IrNi6CuAg4 (Imm2)

This crystal was derived from CoPt6Cu5 (Immm) by replacing Pt by Ni, then replacing Co by Ir, then replacing 80% of the Cu by Ag in an ordered pattern.

The DFT code relaxed the cell in PBEsol, with the DFT code's soft PAW datasets, plane waves to 420 eV, Gaussian smearing of 0.1 eV. A copy was also relaxed with the machine-learned potential PET-OMat-S and r2SCAN.

Computing times, on virtual CPUs of a shared AMD EPYC server
Method | k-points | One run
PBEsol | 9×9×9 | 4.1 min on 8 CPUs
r2SCAN | 9×9×9 | 4.2 min on 6 CPUs
PET-OMat-S | n/a | under 1 s on 1 CPU
One run is the wall time to compute the 12-atom cell from scratch, at fixed geometry with those k-points, plus any analysis of its bands, orbitals and charges, which differs between methods.

The density of states is a broadened average over interpolated bands, and can be 20% or more from the value at the Fermi level itself. The spins were started parallel, and another order may lie lower.

The crystal is orthorhombic, Imm2 (No. 44), with a = 3.771 Å, b = 7.230 Å, c = 11.312 Å. Its sites are Ir 2a (0, 0, 0.0008); Ag 2b (1/2, 0, 0.4948), 2a (0, 0, 0.6618), 2b (1/2, 0, 0.1765), 2b (0, 1/2, 0.3282); Cu 2a (0, 0, 0.3368); Ni 4d (0, 0.263, 0.4979), 4d (0, 0.239, 0.1645), 4d (0, 0.247, 0.8381).

At 0 K, PET-OMat-S finds no imaginary vibration in a supercell of 24 atoms. In PBEsol it is unstable against its elements.

Formation energy (eV/atom): PBEsol gives 0.249, PET-OMat-S gives 0.241
Spin moment per atom (μB): PBEsol gives 0.20, r2SCAN gives 0.35
Volume per atom (Å³): PBEsol gives 12.85, PET-OMat-S gives 13.43
Bulk modulus (GPa): PET-OMat-S gives 152
Density of states within 0.4 eV of E_F (states/eV per atom): PBEsol gives 1.30, r2SCAN gives 0.93

It has no band gap in PBEsol, and the states at the Fermi level are mainly Ni d.